Crystal record: VNi4Ga (C2/m)

This crystal was built from VNi4Al (C2/m) by replacing Al by Ga.

How was it computed?
We optimised the atoms and lattice with plane-wave r2SCAN in our DFT code, keeping the symmetry. For comparison we relaxed it with the hybrid HSE06 (our DFT code), PBEsol (our DFT code) and the machine-learned potential PET-OMat-S.

Computing times, on virtual CPUs of a shared AMD EPYC server
Method | k-points | One run
r2SCAN (our DFT code) | 15×15×6 | 2.2 min on 1 CPU
r2SCAN (VASP) | 15×15×6 | not given
PBEsol (our DFT code) | 15×15×6 | 93 s on 1 CPU
r2SCAN+rVV10 (our DFT code) | 15×15×6 | 66 s on 1 CPU
HSE06 (our DFT code) | 12×12×5 | 74 s on 8 CPUs
PET-OMat-S | n/a | under 1 s on 1 CPU
One run is the wall time to compute the 6-atom cell from scratch, at fixed geometry with those k-points, plus any analysis of its bands, orbitals and charges, which differs between methods.

The properties listed below are for a state with no moment on Ni. HSE06 tends to make a metal's bands too wide and its moments too large, so a GGA is often nearer to measurement. The density of states is a broadened average over interpolated bands, and can be 20% or more from the value at the Fermi level itself.

Where are the atoms?
The crystal is monoclinic, C2/m (No. 12), with a = 8.411 Å, b = 2.578 Å, c = 6.805 Å, β = 113.8°. Its sites are Ga 2c (0, 0, 1/2); V 2a (0, 0, 0); Ni 4i (0.328, 0, 0.166), 4i (0.662, 0, 0.333).

What does the calculation predict?
Property | r2SCAN | HSE06 | PBEsol | PET-OMat-S
Formation energy (eV/atom) | −0.225 | −0.182 | −0.275 | −0.235
Volume per atom (Å³) | 11.25 | 11.22 | 11.15 | 11.60
Bulk modulus (GPa) | n/a | n/a | 214 | 181
Density of states at E_F (states/eV per atom) | 0.74 | 0.45 | 0.78 | n/a
Shear modulus (GPa) | n/a | n/a | 80 | 64
Debye temperature from elasticity (K) | n/a | n/a | 450 | 406
Highest phonon at Γ (cm⁻¹) | n/a | n/a | 294 | 280

It has no band gap in r2SCAN, and the states at the Fermi level are mainly Ni d and V d. It has none in HSE06 either.

What is known of its stability?
At 0 K, PBEsol finds no imaginary vibration at the zone centre.